Crystal record: Hf4AuSiC2 (P-6m2)

Hf4AuSiC2 was built from Ta4AuSiC2 (P-6m2) by replacing Ta by Hf.

Method
The geometry is from r2SCAN (our DFT code, 500 eV cutoff) under symmetry constraints. Values from PBEsol (our DFT code) follow a separate relaxation.

Computing times, on virtual CPUs of a shared AMD EPYC server
Method | k-points | One run
r2SCAN (our DFT code) | 14×14×3 | 2.1 min on 1 CPU
PBEsol (our DFT code) | 14×14×3 | 55 s on 1 CPU
mBEEF (VASP) | 14×14×3 | not given
r2SCAN+SOC (our DFT code) | 14×14×3 | 4.6 min on 16 CPUs
HISS (our DFT code) | 11×11×3 | 1.9 min on 8 CPUs
HSE06 (our DFT code) | 11×11×3 | 67 s on 8 CPUs
One run is the wall time to compute the 8-atom cell from scratch, at fixed geometry with those k-points, plus any analysis of its bands, orbitals and charges, which differs between methods.

The formation energy's elemental references include diamond-cubic C. The resistivity is only the part that phonons cause in a perfect, ordered crystal, by the Boltzmann equation with harmonic phonons and no thermal expansion. In tests, half of 74 compounds measured 1.1 to 2 times r2SCAN's value, or 1.2 to 2.1 times PBEsol's, in part from their defects. A quarter measured more, carbides often several times as much, and a few about a third less than was computed. Spin-orbit coupling is left out, and can matter with Au or Hf: in tests with Ta, W, Re, Ir and Pt, leaving it out put the resistivity 4 to 36% low. The mean over directions is the inverse of the mean conductivity, and is near a polycrystal's value.

Structure
{"space_group": "P-6m2 (No. 187)", "abc_angstrom": [3.283, 3.283, 13.651], "angles": [90, 90, 120], "sites": [["C", "2h", 0.3333, 0.6667, 0.2566], ["Si", "1b", 0, 0, 0.5], ["Hf", "2i", 0.6667, 0.3333, 0.3492], ["Hf", "2g", 0, 0, 0.1628], ["Au", "1e", 0.6667, 0.3333, 0]]}

Properties
Formation energy (eV/atom): r2SCAN gives −0.847, PBEsol gives −0.807
Volume per atom (Å³): r2SCAN gives 15.93, PBEsol gives 15.58
Resistivity from phonons at 300 K (mean over directions), in μΩ cm: r2SCAN gives 43.6, PBEsol gives 34.2
Bulk modulus (GPa): PBEsol gives 173

It has no band gap in r2SCAN, and the states at the Fermi level are mainly Hf d. It has none in HISS or HSE06 either.

Stability
At 0 K, r2SCAN finds no imaginary vibration in a supercell of 400 atoms, though the machine-learned potential PET-MAD-S 1.6 finds it unstable, with imaginary vibration in a supercell of 32 atoms (down to 156i cm⁻¹).